Relaxed structures: SnGeSe2

Sheets with different numbers of (001) layers were taken from layered SnGeSe2, stacked as in the bulk. Indices refer to the conventional cell of the ordered crystal (P21/m). Each sheet stands free in vacuum, and its atoms and in-plane lattice relaxed.

SnGeSe2 (P21/m), relaxed in rev-vdW-DF2 (VASP):
{"group": "P2_1/m", "cell": {"a": 4.422, "b": 4.05, "c": 11.424, "beta": 90.73}, "sites": [["Ge", "2e", 0.378, 0.75, 0.622], ["Se", "2e", 0.0059, 0.75, 0.3633], ["Se", "2e", 0.475, 0.75, 0.8467], ["Sn", "2e", 0.0928, 0.75, 0.1239]]}

A sheet of SnGeSe2 (P21/m), 1 layer, relaxed in rev-vdW-DF2 (VASP):
8
Lattice="4.0616 0 0 0 4.4208 0 0 0 21.6495" pbc="T T F"
Ge 1.015 2.633 6.614
Se 3.046 4.359 6.658
Se 1.015 2.271 9.144
Sn 3.046 0.338 9.383
Sn 1.015 4.083 12.267
Se 3.046 2.15 12.505
Se 1.015 0.061 14.992
Ge 3.046 1.787 15.035

A sheet of SnGeSe2 (P21/m), 2 layers, relaxed in rev-vdW-DF2 (VASP):
16
Lattice="4.0511 0 0 0 4.4265 0 0 0 33.0477" pbc="T T F"
Ge 1.013 2.639 6.619
Se 3.038 4.363 6.665
Se 1.013 2.268 9.153
Sn 3.038 0.335 9.395
Sn 1.013 4.01 12.238
Se 3.038 2.105 12.581
Se 1.013 0.007 14.971
Ge 3.038 1.707 15.148
Ge 1.013 2.84 17.899
Se 3.038 0.114 18.076
Se 1.013 2.442 20.467
Sn 3.038 0.537 20.809
Sn 1.013 4.212 23.653
Se 3.038 2.279 23.895
Se 1.013 0.184 26.383
Ge 3.038 1.908 26.429
